Ca2GaAl2 (C2/m)

The starting structure is a calculated one from the Alexandria database (agm003403366).

We optimised the atoms and lattice with plane-wave r2SCAN in our DFT code, keeping the symmetry. We then ran the hybrid HSE06 (our DFT code) on the result. For comparison we relaxed it with PBEsol (our DFT code).

Computing times, on virtual CPUs of a shared AMD EPYC server
Method | k-points | One run
r2SCAN (our DFT code) | 8×8×3 | 71 s on 1 CPU
r2SCAN (VASP) | 8×8×3 | not given
PBEsol (our DFT code) | 8×8×3 | 37 s on 1 CPU
r2SCAN+SOC (our DFT code) | 8×8×3 | 83 s on 2 CPUs
HSE06 (our DFT code) | 8×8×3 | 62 s on 6 CPUs
HSE03 (our DFT code) | 8×8×3 | 43 s on 6 CPUs
One run is the wall time to compute the 10-atom cell from scratch, at fixed geometry with those k-points, plus any analysis of its bands, orbitals and charges, which differs between methods.

HSE06 tends to make a metal's bands too wide and its moments too large, so a GGA is often nearer to measurement. The density of states is a broadened average over interpolated bands, and can be 20% or more from the value at the Fermi level itself.

The crystal is monoclinic (C2/m). Its primitive cell in JSON:
{"lattice_angstrom": [[5.4702, -2.2397, -0.0062], [5.4702, 2.2397, -0.0062], [-5.0919, 0.0, 9.8499]], "species": ["Al", "Al", "Al", "Al", "Ca", "Ca", "Ca", "Ca", "Ga", "Ga"], "fractional": [[0.3536, 0.3536, 0.4477], [0.6464, 0.6464, 0.5523], [0.4853, 0.4853, 0.1138], [0.5147, 0.5147, 0.8862], [0.0079, 0.0079, 0.3304], [0.9921, 0.9921, 0.6696], [0.1906, 0.1906, 0.1094], [0.8094, 0.8094, 0.8906], [0.2812, 0.2812, 0.6579], [0.7188, 0.7188, 0.3421]]}

Property | r2SCAN | HSE06 | PBEsol
Formation energy (eV/atom) | −0.389 | n/a | −0.350
Volume per atom (Å³) | 24.12 | n/a | 23.51
Bulk modulus (GPa) | n/a | n/a | 48
Density of states at E_F (states/eV per atom) | 0.41 | 0.33 | 0.48
Shear modulus (GPa) | n/a | n/a | 30

It has no band gap in r2SCAN. It has none in HSE06 or HSE03 either.

At 0 K, PBEsol finds no imaginary vibration at the zone centre.